Crystal record: Sc5Al3N8 (Immm)

The starting structure is that of ScN (Fm-3m), with 3/8 of the Sc replaced by Al in one ordered arrangement.

HSE06: hybrid DFT (our DFT code), gave the structure
r2SCAN: meta-GGA DFT (our DFT code), relaxed for itself
PET-OMAD-S: machine-learned potential, relaxed for itself

Computing times, on virtual CPUs of a shared AMD EPYC server
Method | k-points | One run
HSE06 (our DFT code) | 6×6×6 | 59 s on 6 CPUs
r2SCAN (our DFT code) | 6×6×6 | 59 s on 1 CPU
r2SCAN+D3(BJ)-ATM (our DFT code) | 6×6×6 | 46 s on 1 CPU
DD-r2SCANH (our DFT code) | 4×4×4 | 79 s on 2 CPUs
PET-OMAD-S | n/a | under 1 s on 1 CPU
One run is the wall time to compute the 16-atom cell from scratch, at fixed geometry with those k-points, plus any analysis of its bands, orbitals and charges, which differs between methods. One run of DD-r2SCANH (our DFT code) leaves out the run for its permittivity.

Band gap (eV): HSE06 gives 1.54, r2SCAN gives 0.87
Formation energy (eV/atom): HSE06 gives −1.677, r2SCAN gives −1.772, PET-OMAD-S gives −1.703
Volume per atom (Å³): HSE06 gives 10.28, r2SCAN gives 10.35, PET-OMAD-S gives 10.21
Bulk modulus (GPa): PET-OMAD-S gives 214
Harmonic-mean electron mass (m_e): r2SCAN gives 0.317
Harmonic-mean hole mass (m_e): r2SCAN gives 0.40

In HSE06 the gap is direct. Local-orbital LDA in the program CP2K disagrees on the band gap, giving 0.34 eV. PBEsol in our DFT code disagrees on the band gap, giving 0.37 eV.

At 0 K, PBEsol in our DFT code finds no imaginary vibration at the zone centre.

{"space_group": "Immm (No. 71)", "abc_angstrom": [4.368, 4.389, 17.157], "angles": [90, 90, 90], "sites": [["N", "4i", 0, 0, 0.257], ["N", "4j", 0, 0.5, 0.1174], ["N", "2c", 0, 0, 0.5], ["N", "4j", 0.5, 0, 0.1253], ["N", "2a", 0, 0, 0], ["Al", "4i", 0, 0, 0.3781], ["Al", "2d", 0, 0.5, 0], ["Sc", "4i", 0, 0, 0.1231], ["Sc", "4j", 0, 0.5, 0.2486], ["Sc", "2b", 0.5, 0, 0]]}

Sc has 6 N at 2.11 to 2.30 Å; Al has 6 N at 2.01 to 2.20 Å.